Crystal record: In3P2Sb (P31m)

In3P2Sb was modelled from Ga3As2Sb (P31m; itself made from GaAs by substitution) by replacing Ga by In, then replacing As by P.

r2SCAN: meta-GGA DFT (VASP), gave the structure
HSE06: hybrid DFT (VASP), at the r2SCAN geometry
PBEsol: plane-wave DFT (VASP), relaxed for itself
PET-OMAD-S: machine-learned potential, relaxed for itself

Computing times, on virtual CPUs of a shared Intel Xeon server
Method | k-points | One run
r2SCAN (VASP) | 5×5×5 | not given
r2SCAN (GPAW) | 5×5×5 | 13 min on 8 CPUs
PBEsol (VASP) | 5×5×5 | not given
r2SCAN-L (VASP) | 5×5×5 | not given
HSE06 (VASP) | 3×3×3 | not given
PET-OMAD-S | n/a | under 1 s on 1 CPU
One run is the wall time to compute the 12-atom cell from scratch, at fixed geometry with those k-points, plus any analysis of its bands, orbitals and charges, which differs between methods.

Spin-orbit coupling is left out of the properties listed below, though the crystal holds Sb. The formation energy's elemental references include orthorhombic P.

Band gap (eV): r2SCAN gives 0.14, HSE06 gives 0.43, PBEsol gives 0.00
Formation energy (eV/atom): r2SCAN gives −0.282, PBEsol gives −0.120, PET-OMAD-S gives −0.125
Volume per atom (Å³): r2SCAN gives 28.63, PBEsol gives 28.20, PET-OMAD-S gives 28.18
Bulk modulus (GPa): PET-OMAD-S gives 54

The r2SCAN gap is so narrow that the bands may be crossed or inverted.

At 0 K, PET-OMAD-S finds no imaginary vibration at the zone centre.

The crystal is trigonal, P31m (No. 157), with a = 7.472 Å, c = 7.105 Å. Its sites are In 1a (0, 0, 0.008), 3c (0, 0.6901, 0.514), 2b (1/3, 2/3, 0.975); P 1a (0, 0, 0.373), 3c (0, 0.6738, 0.875); Sb 2b (1/3, 2/3, 0.372).